Relaxed structures: SiO2

The outermost plane of O on both faces of a (100) film of SiO2 was replaced by S or Se. The film has 12 atoms in its cell. They relaxed, at the in-plane lattice that an earlier step gave it.

A (100) film of SiO2, about 8 Å thick, with Se for the outermost O, relaxed in PBE (VASP):
12
Lattice="4.2362 0 0 0 2.6904 0 0 0 21.1473" pbc="T T F"
Se 3.09 0 5.69
Si 2.109 1.345 7.401
O 1.238 0 8.187
O 3.379 1.345 8.7
Si 4.213 0 9.511
O 0.797 1.345 10.329
O 2.915 0 10.818
Si 2.095 1.345 11.637
O 1.261 0 12.447
O 3.356 1.345 12.961
Si 4.227 0 13.747
Se 0.971 1.345 15.457
